Computed properties of BaLuCuS2Se (Cmcm)

This crystal was modelled from BaLaCuS2Se (Cmcm) by replacing La by Lu.

Method
We optimised the atoms and lattice with plane-wave r2SCAN in VASP, keeping the symmetry. We then ran the hybrid HSE06 (VASP) on the result. For comparison we relaxed it with PBEsol (VASP).

Computing times, on virtual CPUs of a shared AMD EPYC server
Method | k-points | One run
r2SCAN (VASP) | 6×6×2 | not given
r2SCAN (GPAW) | 6×6×2 | 48 min on 8 CPUs
PBEsol (VASP) | 6×6×2 | not given
SCAN0 (VASP) | 4×4×1 | not given
HSE06 (VASP) | 4×4×1 | not given
One run is the wall time to compute the 12-atom cell from scratch, at fixed geometry with those k-points, plus any analysis of its bands, orbitals and charges, which differs between methods.

The formation energy's elemental references include the S8 molecule.

Structure
data_BaLuCuS2Se
_symmetry_space_group_name_H-M 'Cmcm'
_symmetry_Int_Tables_number 63
_cell_length_a 4.01
_cell_length_b 13.752
_cell_length_c 10.344
_cell_angle_alpha 90
_cell_angle_beta 90
_cell_angle_gamma 90
loop_
_atom_site_label
_atom_site_fract_x
_atom_site_fract_y
_atom_site_fract_z
S1 0 0.3745 0.0633
Cu1 0 0.4671 0.25
Se1 0 0.0733 0.25
Ba1 0 0.2439 0.75
Lu1 0 0 0

Ba has 4 S at 3.23 and 2 Se at 3.22 Å.

Properties
Property | r2SCAN | HSE06 | PBEsol
Band gap (eV) | 1.33 | 1.97 | 0.91
Formation energy (eV/atom) | −1.890 | n/a | −1.671
Volume per atom (Å³) | 23.77 | n/a | 22.82
Harmonic-mean electron mass (m_e) | 0.604 | n/a | 0.627
Harmonic-mean hole mass (m_e) | 0.63 | n/a | 0.51

In r2SCAN the gap is indirect; the valence edge is mainly Cu d and Se p; the conduction edge is mainly Lu d and Cu d. SCAN0 typically makes a semiconductor's gap 0.7 eV too wide. The hybrid SCAN0 in the program VASP disagrees on the band gap, giving 2.81 eV.

Stability
At 0 K, the machine-learned potential PET-OMat-S finds it unstable against strain.